Relaxed structures: TiSn3S5Se3

In TiSn3S5Se3, every Ti atom was replaced by Ge, Hf or Pt. Each began in the structure of TiSn3S5Se3, and the atoms and the lattice relaxed within its symmetry.

HfSn3S5Se3 (Pm), held on the lattice of TiSn3S5Se3, relaxed in PBE+D3(BJ) (VASP):
{"group": "Pm", "cell": {"a": 6.432, "b": 3.66, "c": 11.512, "beta": 90.79}, "sites": [["Hf", "1a", 0.0086, 0, 0.4905], ["S", "1a", 0.3373, 0, 0.3714], ["S", "1b", 0.1573, 0.5, 0.6209], ["S", "1b", 0.1694, 0.5, 0.1296], ["S", "1b", 0.8278, 0.5, 0.8735], ["S", "1b", 0.8379, 0.5, 0.3713], ["Se", "1a", 0.322, 0, 0.8582], ["Se", "1a", 0.6653, 0, 0.1416], ["Se", "1a", 0.6809, 0, 0.6387], ["Sn", "1a", 0.9971, 0, 0.0027], ["Sn", "1b", 0.496, 0.5, 0.9991], ["Sn", "1b", 0.5003, 0.5, 0.5024]]}
